Nb6Pt3CuNi2 (C2/m)

This crystal was built from Nb2PtNi (P4/mmm) by replacing 33.3% of the Ni by Cu in an ordered pattern.

The geometry is from r2SCAN (our DFT code, 500 eV cutoff) under symmetry constraints. Values from the hybrid HSE06 (our DFT code) and PBEsol (our DFT code) follow a separate relaxation.

Computing times, on virtual CPUs of a shared AMD EPYC server
Method | k-points | One run
r2SCAN (our DFT code) | 7×7×5 | 2.6 min on 1 CPU
PBEsol (our DFT code) | 7×7×5 | 94 s on 1 CPU
r2SCAN+rVV10 (our DFT code) | 7×7×5 | 62 s on 2 CPUs
HSE06 (our DFT code) | 7×7×5 | 2.4 min on 12 CPUs
HISS (our DFT code) | 7×7×5 | 84 s on 12 CPUs
One run is the wall time to compute the 12-atom cell from scratch, at fixed geometry with those k-points, plus any analysis of its bands, orbitals and charges, which differs between methods.

The properties listed below are for a state with no moment on Ni. HSE06 tends to make a metal's bands too wide and its moments too large, so a GGA is often nearer to measurement. The density of states is a broadened average over interpolated bands, and can be 20% or more from the value at the Fermi level itself.

data_Nb6Pt3CuNi2
_symmetry_space_group_name_H-M 'C2/m'
_symmetry_Int_Tables_number 12
_cell_length_a 9.763
_cell_length_b 5.503
_cell_length_c 6.828
_cell_angle_alpha 90
_cell_angle_beta 91.78
_cell_angle_gamma 90
loop_
_atom_site_label
_atom_site_fract_x
_atom_site_fract_y
_atom_site_fract_z
Cu1 0 0 0
Ni1 0.6658 0 0.3305
Nb1 0.25 0.25 0
Nb2 0.0838 0.2511 0.6643
Pt1 0.1673 0 0.3342
Pt2 0 0.5 0

At 0 K, r2SCAN finds no imaginary vibration at the zone centre.

Formation energy (eV/atom): r2SCAN gives −0.404, HSE06 gives −0.409, PBEsol gives −0.396
Volume per atom (Å³): r2SCAN gives 15.28, HSE06 gives 15.14, PBEsol gives 14.99
Bulk modulus (GPa): PBEsol gives 227
Density of states within 0.4 eV of E_F (states/eV per atom): r2SCAN gives 0.66, HSE06 gives 0.50, PBEsol gives 0.69
Shear modulus (GPa): PBEsol gives 88
Debye temperature from elasticity (K): PBEsol gives 364

It has no band gap in r2SCAN. It has none in HSE06 or HISS either. VdW-DF2 in the program VASP disagrees on the volume per atom, giving 16.72 Å³.